Relaxed structures: RhAl

In RhAl, one Rh atom in 16 was replaced by Sc, Y or Re. All runs used one cell of 32 atoms, in which the atoms and the lattice relaxed.

Sc substituting for Rh in RhAl (Pm-3m), 1 in 16, relaxed in r2SCAN:
{"group": "Fm-3m", "cell": {"a": 12.006}, "sites": [["Al", "32f", 0.1232, 0.1232, 0.3768], ["Al", "32f", 0.1311, 0.1311, 0.1311], ["Rh", "4b", 0, 0, 0.5], ["Rh", "8c", 0.25, 0.25, 0.25], ["Rh", "24d", 0, 0.25, 0.25], ["Rh", "24e", 0, 0, 0.2461], ["Sc", "4a", 0, 0, 0]]}

Sc substituting for Rh in RhAl (Pm-3m), 1 in 16, relaxed in PBEsol:
{"group": "Fm-3m", "cell": {"a": 11.98}, "sites": [["Al", "32f", 0.1233, 0.1233, 0.3767], ["Al", "32f", 0.1308, 0.1308, 0.1308], ["Rh", "4b", 0, 0, 0.5], ["Rh", "8c", 0.25, 0.25, 0.25], ["Rh", "24d", 0, 0.25, 0.25], ["Rh", "24e", 0, 0, 0.2461], ["Sc", "4a", 0, 0, 0]]}

Sc substituting for Rh in RhAl (Pm-3m), 1 in 16, relaxed in HSE06:
{"group": "Fm-3m", "cell": {"a": 11.97}, "sites": [["Al", "32f", 0.1228, 0.1228, 0.3772], ["Al", "32f", 0.131, 0.131, 0.131], ["Rh", "4b", 0, 0, 0.5], ["Rh", "8c", 0.25, 0.25, 0.25], ["Rh", "24d", 0, 0.25, 0.25], ["Rh", "24e", 0, 0, 0.2466], ["Sc", "4a", 0, 0, 0]]}

Y substituting for Rh in RhAl (Pm-3m), 1 in 16, relaxed in r2SCAN:
{"group": "Fm-3m", "cell": {"a": 12.072}, "sites": [["Al", "32f", 0.1226, 0.1226, 0.3774], ["Al", "32f", 0.1338, 0.1338, 0.1338], ["Rh", "4b", 0, 0, 0.5], ["Rh", "8c", 0.25, 0.25, 0.25], ["Rh", "24d", 0, 0.25, 0.25], ["Rh", "24e", 0, 0, 0.2473], ["Y", "4a", 0, 0, 0]]}

Y substituting for Rh in RhAl (Pm-3m), 1 in 16, relaxed in PBEsol:
{"group": "Fm-3m", "cell": {"a": 12.042}, "sites": [["Al", "32f", 0.1228, 0.1228, 0.3772], ["Al", "32f", 0.1334, 0.1334, 0.1334], ["Rh", "4b", 0, 0, 0.5], ["Rh", "8c", 0.25, 0.25, 0.25], ["Rh", "24d", 0, 0.25, 0.25], ["Rh", "24e", 0, 0, 0.2471], ["Y", "4a", 0, 0, 0]]}

Y substituting for Rh in RhAl (Pm-3m), 1 in 16, relaxed in HSE06:
{"group": "Fm-3m", "cell": {"a": 12.036}, "sites": [["Al", "32f", 0.1221, 0.1221, 0.3779], ["Al", "32f", 0.1338, 0.1338, 0.1338], ["Rh", "4b", 0, 0, 0.5], ["Rh", "8c", 0.25, 0.25, 0.25], ["Rh", "24d", 0, 0.25, 0.25], ["Rh", "24e", 0, 0, 0.2479], ["Y", "4a", 0, 0, 0]]}

Re substituting for Rh in RhAl (Pm-3m), 1 in 16, relaxed in r2SCAN:
{"group": "Fm-3m", "cell": {"a": 11.924}, "sites": [["Al", "32f", 0.1241, 0.1241, 0.1241], ["Al", "32f", 0.1249, 0.1249, 0.3751], ["Re", "4a", 0, 0, 0], ["Rh", "4b", 0, 0, 0.5], ["Rh", "8c", 0.25, 0.25, 0.25], ["Rh", "24d", 0, 0.25, 0.25], ["Rh", "24e", 0, 0, 0.2532]]}

Re substituting for Rh in RhAl (Pm-3m), 1 in 16, relaxed in PBEsol:
{"group": "Fm-3m", "cell": {"a": 11.902}, "sites": [["Al", "32f", 0.1242, 0.1242, 0.1242], ["Al", "32f", 0.1249, 0.1249, 0.3751], ["Re", "4a", 0, 0, 0], ["Rh", "4b", 0, 0, 0.5], ["Rh", "8c", 0.25, 0.25, 0.25], ["Rh", "24d", 0, 0.25, 0.25], ["Rh", "24e", 0, 0, 0.2531]]}

Re substituting for Rh in RhAl (Pm-3m), 1 in 16, relaxed in HSE06:
{"group": "Fm-3m", "cell": {"a": 11.888}, "sites": [["Al", "32f", 0.1239, 0.1239, 0.1239], ["Al", "32f", 0.1249, 0.1249, 0.3751], ["Re", "4a", 0, 0, 0], ["Rh", "4b", 0, 0, 0.5], ["Rh", "8c", 0.25, 0.25, 0.25], ["Rh", "24d", 0, 0.25, 0.25], ["Rh", "24e", 0, 0, 0.2536]]}
